Relaxed structures: Na2CrFeF6

Biaxial strain was applied to Na2CrFeF6 in the (001) plane. Positive strain is tensile. Indices refer to the conventional cell of the ordered crystal (C2/m). The atoms and the rest of the lattice relaxed, so that the only stress is the imposed one.

Na2CrFeF6 (C2/m), -1% biaxial strain in the (001) plane, spin-polarized, relaxed in PBE:
{"group": "C2/m", "cell": {"a": 10.259, "b": 3.179, "c": 7.551, "beta": 91.08}, "sites": [["Cr", "2c", 0, 0, 0.5], ["F", "4i", 0.081, 0, 0.7385], ["F", "4i", 0.1266, 0.5, 0.4362], ["F", "4i", 0.1329, 0.5, 0.0504], ["Fe", "2a", 0, 0, 0], ["Na", "4i", 0.2477, 0.5, 0.7597]]}

Na2CrFeF6 (C2/m), -2% biaxial strain in the (001) plane, spin-polarized, relaxed in PBE:
{"group": "C2/m", "cell": {"a": 10.156, "b": 3.147, "c": 7.606, "beta": 90.86}, "sites": [["Cr", "2c", 0, 0, 0.5], ["F", "4i", 0.0797, 0, 0.7376], ["F", "4i", 0.1285, 0.5, 0.435], ["F", "4i", 0.1343, 0.5, 0.0514], ["Fe", "2a", 0, 0, 0], ["Na", "4i", 0.2481, 0.5, 0.7598]]}

Na2CrFeF6 (C2/m), -3% biaxial strain in the (001) plane, other dimensions held, spin-polarized, relaxed in PBE:
{"group": "C2/m", "cell": {"a": 10.054, "b": 3.115, "c": 7.498, "beta": 91.26}, "sites": [["Cr", "2c", 0, 0, 0.5], ["F", "4i", 0.0799, 0, 0.7407], ["F", "4i", 0.1316, 0.5, 0.4362], ["F", "4i", 0.1356, 0.5, 0.0538], ["Fe", "2a", 0, 0, 0], ["Na", "4i", 0.249, 0.5, 0.7573]]}
